Relaxed structures: CuO

In CuO, a fraction x of the Cu atoms was replaced by Ni. Every composition used one cell of 8 atoms with 4 of these sites, and the atoms and the lattice relaxed.

CuO (P42/mmc), relaxed in r2SCAN+rVV10:
{"group": "P4_2/mmc", "cell": {"a": 2.879, "c": 5.124}, "sites": [["Cu", "2d", 0, 0.5, 0.5], ["O", "2e", 0, 0, 0.25]]}

Cu3NiO4 (Fmmm), spin-polarized, relaxed in PBEsol (doubtful):
{"group": "Fmmm", "cell": {"a": 5.662, "b": 5.829, "c": 10.087}, "sites": [["Cu", "4a", 0, 0, 0], ["Cu", "8f", 0.25, 0.25, 0.25], ["Ni", "4b", 0, 0, 0.5], ["O", "16n", 0.2405, 0, 0.3758]]}

Cu3NiO4 (Fmmm), spin-polarized, relaxed in r2SCAN+rVV10:
{"group": "Fmmm", "cell": {"a": 5.648, "b": 5.769, "c": 10.182}, "sites": [["Cu", "4a", 0, 0, 0], ["Cu", "8f", 0.25, 0.25, 0.25], ["Ni", "4b", 0, 0, 0.5], ["O", "16n", 0.2397, 0, 0.3763]]}

Cu3NiO4 (Fmmm), spin-polarized, relaxed in HSE06:
{"group": "Fmmm", "cell": {"a": 5.708, "b": 5.806, "c": 10.19}, "sites": [["Cu", "4b", 0, 0, 0.5], ["Cu", "8f", 0.25, 0.25, 0.25], ["Ni", "4a", 0, 0, 0], ["O", "16n", 0.2408, 0, 0.1238]]}

CuNiO2 (I4122), relaxed in r2SCAN:
{"group": "I4_122", "cell": {"a": 4.022, "c": 10.07}, "sites": [["Cu", "4a", 0, 0, 0], ["Ni", "4b", 0, 0, 0.5], ["O", "8f", 0.2361, 0.25, 0.625]]}

CuNiO2 (I4122), relaxed in PBEsol:
{"group": "I4_122", "cell": {"a": 4.022, "c": 10.003}, "sites": [["Cu", "4b", 0, 0, 0.5], ["Ni", "4a", 0, 0, 0], ["O", "8f", 0.2356, 0.25, 0.125]]}

CuNiO2 (I4122), relaxed in r2SCAN+rVV10:
{"group": "I4_122", "cell": {"a": 4.002, "c": 10.065}, "sites": [["Cu", "4a", 0, 0, 0], ["Ni", "4b", 0, 0, 0.5], ["O", "8f", 0.2361, 0.25, 0.625]]}

CuNiO2 (I4122), relaxed in HSE06:
{"group": "I4_122", "cell": {"a": 4.037, "c": 10.063}, "sites": [["Cu", "4a", 0, 0, 0], ["Ni", "4b", 0, 0, 0.5], ["O", "8f", 0.2374, 0.25, 0.625]]}

CuNi3O4 (Fmmm), relaxed in r2SCAN:
{"group": "Fmmm", "cell": {"a": 5.546, "b": 5.729, "c": 9.995}, "sites": [["Cu", "4a", 0, 0, 0], ["Ni", "4b", 0, 0, 0.5], ["Ni", "8f", 0.25, 0.25, 0.25], ["O", "16m", 0, 0.243, 0.3739]]}

CuNi3O4 (Fmmm), relaxed in PBEsol:
{"group": "Fmmm", "cell": {"a": 5.541, "b": 5.72, "c": 9.945}, "sites": [["Cu", "4b", 0, 0, 0.5], ["Ni", "4a", 0, 0, 0], ["Ni", "8f", 0.25, 0.25, 0.25], ["O", "16m", 0, 0.2432, 0.1259]]}

CuNi3O4 (Fmmm), relaxed in r2SCAN+rVV10:
{"group": "Fmmm", "cell": {"a": 5.524, "b": 5.7, "c": 9.989}, "sites": [["Cu", "4a", 0, 0, 0], ["Ni", "4b", 0, 0, 0.5], ["Ni", "8f", 0.25, 0.25, 0.25], ["O", "16m", 0, 0.2431, 0.374]]}

CuNi3O4 (Fmmm), relaxed in HSE06:
{"group": "Fmmm", "cell": {"a": 5.575, "b": 5.742, "c": 9.969}, "sites": [["Cu", "4a", 0, 0, 0], ["Ni", "4b", 0, 0, 0.5], ["Ni", "8f", 0.25, 0.25, 0.25], ["O", "16m", 0, 0.2416, 0.3737]]}

NiO (P42/mmc), relaxed in r2SCAN+rVV10:
{"group": "P4_2/mmc", "cell": {"a": 2.777, "c": 4.957}, "sites": [["Ni", "2d", 0, 0.5, 0.5], ["O", "2e", 0, 0, 0.25]]}
